Relaxed structures: TaWMo2S8

One point defect at a time was put into TaWMo2S8: Mo-on-S antisite (site 5 of 8); Mo vacancy (site 1 of 2). The perfect cell has 24 atoms. Its lattice was held, and the atoms relaxed.

TaWMo2S8 (Pm), relaxed in r2SCAN+rVV10:
{"group": "Pm", "cell": {"a": 5.576, "b": 3.221, "c": 12.337, "beta": 98.62}, "sites": [["Mo", "1a", 0.5015, 0, 0.5011], ["Mo", "1b", 0.4986, 0.5, 0.0009], ["S", "1a", 0.1244, 0, 0.375], ["S", "1a", 0.2079, 0, 0.6272], ["S", "1a", 0.6215, 0, 0.8745], ["S", "1a", 0.7055, 0, 0.1275], ["S", "1b", 0.1273, 0.5, 0.8723], ["S", "1b", 0.2124, 0.5, 0.1296], ["S", "1b", 0.6258, 0.5, 0.3748], ["S", "1b", 0.7098, 0.5, 0.6276], ["Ta", "1a", 0.0035, 0, 0.0008], ["W", "1b", 0.9991, 0.5, 0.501]]}

A neutral Mo-on-S antisite (site 5 of 8) in TaWMo2S8 (Pm), 24-atom cell, relaxed in r2SCAN+rVV10:
24
Lattice="0 -6.4417 0 -5.5759 3.2208 -0.0023 1.8543 -3.2208 -12.1965" pbc="T T T"
S 0.184 -6.418 -10.842
S -2.502 -4.831 -10.824
S 0.184 -3.244 -10.842
S -2.545 -1.61 -10.761
S -1.221 -4.831 -7.452
S -3.948 -3.252 -7.513
S -1.243 -1.61 -7.481
S -3.948 0.031 -7.513
W 0.648 -4.831 -6.041
W 0.599 -1.61 -5.991
Mo -2.097 -3.229 -5.889
Mo -2.097 0.009 -5.889
S -4.124 -3.228 -4.433
S -1.195 -1.61 -4.394
S -4.124 0.007 -4.433
Mo -0.416 -4.831 -3.665
S -1.633 -3.319 -1.794
S -1.633 0.098 -1.794
S -4.469 -1.61 -1.704
S -4.41 1.61 -1.706
Mo -2.54 -1.61 -0.27
Mo -2.568 -4.831 -0.169
Ta -5.353 -3.242 -0.148
Ta -5.353 0.021 -0.148

A neutral Mo-on-S antisite (site 5 of 8) in TaWMo2S8 (Pm), 24-atom cell, relaxed in rVV10:
24
Lattice="0 -6.5216 0 -5.652 3.2608 -0.0031 1.8777 -3.2608 -12.1981" pbc="T T T"
S -0.044 -6.499 -10.796
S -2.777 -4.891 -10.778
S -0.044 -3.283 -10.796
S -2.811 -1.63 -10.721
S -0.948 -4.891 -7.493
S -3.77 -3.263 -7.533
S -0.943 -1.63 -7.526
S -3.77 0.002 -7.533
W -4.721 1.63 -6.002
Mo -1.863 -6.495 -5.926
W 0.902 -4.891 -5.947
Mo -1.863 -3.288 -5.926
S -3.804 -3.292 -4.415
S -0.901 -1.63 -4.395
S -3.804 0.031 -4.415
Mo -0.903 -4.891 -3.869
S -1.868 -3.332 -1.771
S -4.769 -1.63 -1.772
S -1.868 0.071 -1.771
S -4.699 1.63 -1.698
Mo -2.822 -1.63 -0.24
Ta -0.003 -6.529 -0.127
Mo -2.836 -4.891 -0.148
Ta -0.003 -3.253 -0.127

A neutral Mo vacancy (site 1 of 2) in TaWMo2S8 (Pm), 24-atom cell, relaxed in r2SCAN+rVV10:
23
Lattice="0 -6.4417 0 -5.5759 3.2208 -0.0023 1.8543 -3.2208 -12.1965" pbc="T T T"
Ta 1.819 -6.442 -12.186
Mo -0.994 -4.83 -12.187
Ta 1.819 -3.221 -12.188
Mo -0.994 -1.612 -12.187
S -0.076 -6.442 -10.638
S -2.83 -4.832 -10.618
S -0.086 -3.221 -10.648
S -2.83 -1.61 -10.618
S -4.009 0 -7.795
S -3.737 -3.221 -7.584
S -0.995 -4.89 -7.509
S -0.995 -1.551 -7.509
Mo -1.748 -3.221 -6.157
W -4.622 -1.508 -6.057
W -4.622 1.508 -6.057
S -3.364 0 -4.773
S -3.656 -3.221 -4.594
S -0.701 -4.622 -4.455
S -0.701 -1.819 -4.455
S -4.677 -1.609 -1.559
S -4.677 1.609 -1.559
S -1.928 -3.221 -1.526
S -1.929 0 -1.536

A neutral Mo vacancy (site 1 of 2) in TaWMo2S8 (Pm), 24-atom cell, relaxed in rVV10:
23
Lattice="0 -6.5216 0 -5.652 3.2608 -0.0031 1.8777 -3.2608 -12.1981" pbc="T T T"
Ta 1.838 -6.522 -12.185
Mo -1.004 -4.89 -12.187
Ta 1.837 -3.261 -12.187
Mo -1.004 -1.632 -12.187
S -0.077 -6.522 -10.614
S -2.868 -4.892 -10.598
S -0.089 -3.261 -10.622
S -2.868 -1.63 -10.598
S -4.042 0 -7.806
S -3.786 -3.261 -7.614
S -1.008 -4.956 -7.536
S -1.008 -1.566 -7.536
Mo -1.774 -3.261 -6.169
W -4.687 -1.533 -6.062
W -4.687 1.533 -6.062
S -3.436 0 -4.737
S -3.701 -3.261 -4.58
S -0.721 -4.702 -4.444
S -0.721 -1.82 -4.444
S -4.739 -1.629 -1.578
S -1.953 0 -1.559
S -4.739 1.629 -1.578
S -1.952 -3.261 -1.548
